Relaxed structures: In3AlN4

In In3AlN4, one Al atom in 4 was replaced by Zn or Ge. All runs used one cell of 32 atoms, in which the atoms and the lattice relaxed.

In3AlN4 (Pm), relaxed in r2SCAN+D3(BJ):
{"group": "Pm", "cell": {"a": 5.535, "b": 3.406, "c": 5.952, "beta": 90.25}, "sites": [["Al", "1a", 0.4979, 0, 0.6649], ["In", "1a", 0.9986, 0, 0.3434], ["In", "1b", 0.5006, 0.5, 0.1645], ["In", "1b", 0.9986, 0.5, 0.8249], ["N", "1a", 0.1583, 0, 0.6697], ["N", "1a", 0.6097, 0, 0.3635], ["N", "1b", 0.1133, 0.5, 0.1637], ["N", "1b", 0.6029, 0.5, 0.8053]]}

Zn substituting for Al in In3AlN4 (Pm), 1 in 4, relaxed in r2SCAN:
32
Lattice="-5.5637 0 -5.9618 5.5845 0 -5.9813 5.5741 -6.8684 -0.0097" pbc="T T T"
N 0.658 -1.715 -10.958
In -0.006 0 -9.896
N 3.421 -3.427 -9.772
Al 2.795 -3.454 -7.965
N 6.473 -3.436 -7.958
Al -2.787 0 -7.975
Zn 2.8 0 -7.963
N 0.899 -3.432 -7.949
N 0.794 0 -7.937
N 3.358 -5.167 -7.152
N 3.421 -1.857 -7.075
N -2.216 -1.701 -7.143
In 0.001 -5.144 -7.017
In 5.561 -5.143 -7.026
In -0.013 -1.726 -7.017
In 5.576 -1.724 -7.027
N 0.648 -5.153 -4.987
In 2.802 -5.149 -5
N 6.223 -5.137 -5.004
In 8.376 -5.134 -5.008
In -2.772 -1.72 -4.99
N 0.649 -1.731 -4.994
In 2.802 -1.735 -4.999
In -0.006 -3.439 -3.918
In 5.568 -3.43 -3.928
N -2.121 0 -3.905
In 0.009 0 -3.939
N 3.411 -3.441 -3.8
N 3.386 0 -3.831
Al 2.785 -3.414 -1.993
N 0.874 0 -1.977
N 3.41 -5.011 -1.103

Zn substituting for Al in In3AlN4 (Pm), 1 in 4, relaxed in PBEsol:
32
Lattice="-5.5571 0 -5.9467 5.5784 0 -5.9665 5.5678 -6.8516 -0.0099" pbc="T T T"
N 0.661 -1.711 -10.932
In -0.006 0 -9.871
N 3.42 -3.418 -9.753
Al -2.781 0 -7.952
N 0.894 -3.423 -7.928
Al 2.794 -3.442 -7.943
N 6.461 -3.428 -7.938
N 0.799 0 -7.918
Zn 2.798 0 -7.94
N 3.358 -5.152 -7.131
N 3.415 -1.837 -7.06
N -2.21 -1.699 -7.121
In -0.003 -5.132 -6.999
In 5.552 -5.132 -7.008
In -0.016 -1.72 -6.998
In 5.564 -1.719 -7.009
N 0.65 -5.141 -4.976
In 2.798 -5.138 -4.988
N 6.219 -5.126 -4.992
In 8.367 -5.122 -4.998
In -2.769 -1.714 -4.978
N 0.651 -1.725 -4.982
In 2.799 -1.729 -4.988
In -0.007 -3.43 -3.91
In 5.561 -3.421 -3.92
N -2.12 0 -3.889
In 0.006 0 -3.928
N 3.41 -3.433 -3.796
N 3.387 0 -3.825
Al 2.783 -3.41 -1.986
N 0.87 0 -1.971
N 3.404 -5.015 -1.103

Zn substituting for Al in In3AlN4 (Pm), 1 in 4, relaxed in r2SCAN+D3(BJ):
32
Lattice="-5.5454 0 -5.9431 5.568 0 -5.9641 5.5567 -6.8455 -0.0105" pbc="T T T"
N 0.658 -1.71 -10.926
In -0.004 0 -9.866
N 3.411 -3.416 -9.743
Al -2.776 0 -7.95
N 0.898 -3.421 -7.924
Al 2.788 -3.442 -7.941
N 6.455 -3.425 -7.935
N 0.795 0 -7.912
Zn 2.795 0 -7.936
N 3.349 -5.149 -7.131
N 3.41 -1.849 -7.055
N -2.208 -1.696 -7.121
In 0.001 -5.128 -6.997
In 5.543 -5.125 -7.006
In -0.014 -1.72 -6.996
In 5.558 -1.718 -7.007
N 0.647 -5.136 -4.973
In 2.794 -5.131 -4.986
N 6.204 -5.12 -4.99
In 8.351 -5.118 -4.996
In -2.762 -1.714 -4.976
N 0.647 -1.725 -4.98
In 2.795 -1.728 -4.985
In -0.006 -3.428 -3.906
In 5.55 -3.418 -3.916
N -2.115 0 -3.891
In 0.009 0 -3.926
N 3.4 -3.429 -3.789
N 3.377 0 -3.819
Al 2.777 -3.403 -1.987
N 0.873 0 -1.971
N 3.398 -4.997 -1.102

Ge substituting for Al in In3AlN4 (Pm), 1 in 4, relaxed in r2SCAN:
32
Lattice="-5.5735 0 -5.9824 5.5952 0 -6.0025 5.5843 -6.8366 -0.0101" pbc="T T T"
N 0.649 -1.711 -11.005
In -0.001 0 -9.946
N 3.422 -3.416 -9.813
N 0.903 -3.416 -7.979
Al 2.784 -3.432 -8.026
N 6.487 -3.421 -7.989
Al -2.783 0 -7.991
N 0.918 0 -7.979
Ge 2.795 0 -8.006
N 3.385 -5.121 -7.166
N -2.199 -1.715 -7.156
N 3.383 -1.679 -7.172
In 5.615 -1.704 -7.052
In 0.03 -5.133 -7.042
In 5.584 -5.111 -7.042
In 0 -1.726 -7.032
N 0.638 -5.125 -5.013
In 2.789 -5.11 -5.019
N 6.223 -5.13 -5.024
In 8.376 -5.134 -4.996
In -2.795 -1.726 -5.009
N 0.639 -1.707 -5.014
In 2.791 -1.702 -4.986
In -0.01 -3.417 -3.934
In 5.574 -3.42 -3.944
In 0.012 0 -3.93
N 3.411 -3.421 -3.82
N -2.176 0 -3.788
N 3.42 0 -3.806
Al 2.773 -3.405 -2.033
N 0.903 0 -1.986
N 3.372 -5.158 -1.18

Ge substituting for Al in In3AlN4 (Pm), 1 in 4, relaxed in PBEsol:
32
Lattice="-5.567 0 -5.9645 5.5898 0 -5.9857 5.5784 -6.8288 -0.0106" pbc="T T T"
N 0.652 -1.71 -10.973
In 0 0 -9.919
N 3.422 -3.412 -9.79
N 0.898 -3.412 -7.954
Al 2.784 -3.427 -7.999
N 6.476 -3.417 -7.965
Al -2.777 0 -7.963
N 0.911 0 -7.955
Ge 2.793 0 -7.981
N 3.385 -5.116 -7.142
N -2.194 -1.713 -7.132
N 3.382 -1.678 -7.148
In 0.026 -5.127 -7.022
In 5.576 -5.105 -7.022
In -0.003 -1.724 -7.012
In 5.605 -1.702 -7.033
N 0.64 -5.119 -4.998
In 2.786 -5.105 -5.005
N 6.22 -5.124 -5.01
In 8.367 -5.128 -4.983
In -2.792 -1.724 -4.994
N 0.642 -1.705 -4.999
In 2.789 -1.701 -4.973
In -0.01 -3.413 -3.925
In 5.568 -3.416 -3.936
In 0.012 0 -3.92
N 3.411 -3.417 -3.815
N -2.17 0 -3.784
N 3.419 0 -3.8
Al 2.773 -3.402 -2.024
N 0.897 0 -1.978
N 3.371 -5.15 -1.173

Ge substituting for Al in In3AlN4 (Pm), 1 in 4, relaxed in r2SCAN+D3(BJ):
32
Lattice="-5.5555 0 -5.9638 5.579 0 -5.9857 5.5673 -6.8134 -0.011" pbc="T T T"
N 0.649 -1.705 -10.973
In 0 0 -9.915
N 3.413 -3.403 -9.784
N 0.902 -3.404 -7.955
Al 2.778 -3.42 -8.001
N 6.469 -3.41 -7.966
Al -2.773 0 -7.966
N 0.916 0 -7.955
Ge 2.788 0 -7.982
N 3.374 -1.674 -7.151
N 3.375 -5.104 -7.146
N -2.192 -1.709 -7.135
In 0.029 -5.115 -7.022
In 5.566 -5.094 -7.023
In -0.001 -1.719 -7.012
In 5.597 -1.699 -7.032
N 0.637 -5.108 -4.998
In 2.783 -5.093 -5.006
N 6.206 -5.113 -5.011
In 8.352 -5.116 -4.985
In -2.785 -1.72 -4.995
N 0.638 -1.701 -5
In 2.785 -1.697 -4.974
In -0.009 -3.405 -3.922
In 5.558 -3.408 -3.933
In 0.013 0 -3.918
N 3.401 -3.41 -3.809
N -2.169 0 -3.777
N 3.409 0 -3.795
Al 2.766 -3.394 -2.027
N 0.9 0 -1.979
N 3.362 -5.14 -1.177
